Computed properties of Sc2MnRh3 (Cmmm)

The starting structure is a calculated one from the Alexandria database (agm005821051).

The geometry is from PBEsol (VASP, 500 eV cutoff) under symmetry constraints. Values from the machine-learned potential PET-OMat-S follow a separate relaxation.

Computing times, on virtual CPUs of a shared Intel Xeon server
Method | k-points | One run
PBEsol (VASP) | 10×10×13 | not given
r2SCAN (VASP) | 10×10×13 | not given
MS-B86bl (VASP) | 10×10×13 | not given
PET-OMat-S | n/a | under 1 s on 1 CPU
PBEsol+DMFT (w2dynamics) | 10×8×8 | 17 min on 8 CPUs
One run is the wall time to compute the 6-atom cell from scratch, at fixed geometry with those k-points, plus any analysis of its bands, orbitals and charges, which differs between methods. DMFT's k-points and times are for primitive cells, which can have fewer atoms, and one run covers its bands and all the iterations of its loop.

The formation energy's elemental references include antiferromagnetic fcc Mn. The density of states is a broadened average over interpolated bands, and can be 20% or more from the value at the Fermi level itself. The spins were started parallel, and another order may lie lower.

The crystal is orthorhombic (Cmmm). Its primitive cell in extended XYZ format, in Å:
6
Lattice="2.1794 -6.5686 0 2.1794 6.5686 0 0 0 3.1892" pbc="T T T"
Sc 2.179 -2.126 0
Sc 2.179 2.126 0
Mn 0 0 0
Rh 2.179 0 1.595
Rh 2.179 -4.416 1.595
Rh 2.179 4.416 1.595

Property | PBEsol | PET-OMat-S
Formation energy (eV/atom) | −0.705 | −0.742
Spin moment per atom (μB) | 0.73 | n/a
Volume per atom (Å³) | 15.22 | 15.90
Bulk modulus (GPa) | n/a | 139
Density of states at E_F (states/eV per atom) | 0.33 | n/a

It has no band gap in PBEsol. Dynamical mean-field theory (PBEsol+DMFT in w2dynamics; U = 6 eV and J = 0.76 eV on Mn d; U = 4.5 eV and J = 0.67 eV on Rh d) describes the paramagnet at 600 K. Such results depend on U and J. The paramagnet is a bad metal, in which d electrons of Mn scatter too strongly to form quasiparticles, so it has no mass enhancement. It has unscreened d moments of up to 3.9 μB.

At 0 K, PET-OMat-S finds no imaginary vibration in a supercell of 24 atoms.